Orthorhombic Ir3NiSi8 from first principles

Ir3NiSi8 was built from Co3NiSi8 (Pmmm; itself made from CoSi2 by substitution) by replacing Co by Ir.

VASP relaxed the cell in PBEsol, with PBE PAW potentials (Si, Ni, Ir), a 450 eV cutoff, Gaussian smearing of 0.1 eV. A copy was also relaxed with the machine-learned potential MACE-MPA-0.

Computing times, on virtual CPUs of a shared server
Method | k-points | One run
PBEsol (VASP) | 9×6×5 | 4.3 min on 2 CPUs
LAK (VASP) | 9×6×5 | 3.3 min on 12 CPUs
MACE-MPA-0 | n/a | under 1 s on 1 CPU
One run is the wall time to compute the 12-atom cell from scratch, at fixed geometry with those k-points, plus any analysis of its bands, orbitals and charges, which differs between methods.

The density of states is a broadened average over interpolated bands, and can be 20% or more from the value at the Fermi level itself. The properties listed below are for a state with no moment on Ni.

Method | Formation energy (eV/atom) | Volume per atom (Å³) | Bulk modulus (GPa) | Density of states within 0.4 eV of E_F (states/eV per atom)
PBEsol | −0.554 | 14.68 | n/a | 0.28
MACE-MPA-0 | −0.482 | 15.09 | 178 | n/a

It has no band gap in PBEsol.

At 0 K, MACE-MPA-0 finds no imaginary vibration in a supercell of 48 atoms.

The crystal is orthorhombic (Pmmm). Its primitive cell in POSCAR format:
Ir3NiSi8
1.0
-3.9534 0 0
0 -5.6422 0
0 0 7.8969
Si Ir Ni
8 3 1
Direct
0 0.7299 0.5
0 0.2447 0
0 0.7553 0
0 0.2701 0.5
0.5 0.2576 0.2577
0.5 0.7424 0.7423
0.5 0.2576 0.7423
0.5 0.7424 0.2577
0 0 0.742
0 0 0.258
0.5 0.5 0
0.5 0.5 0.5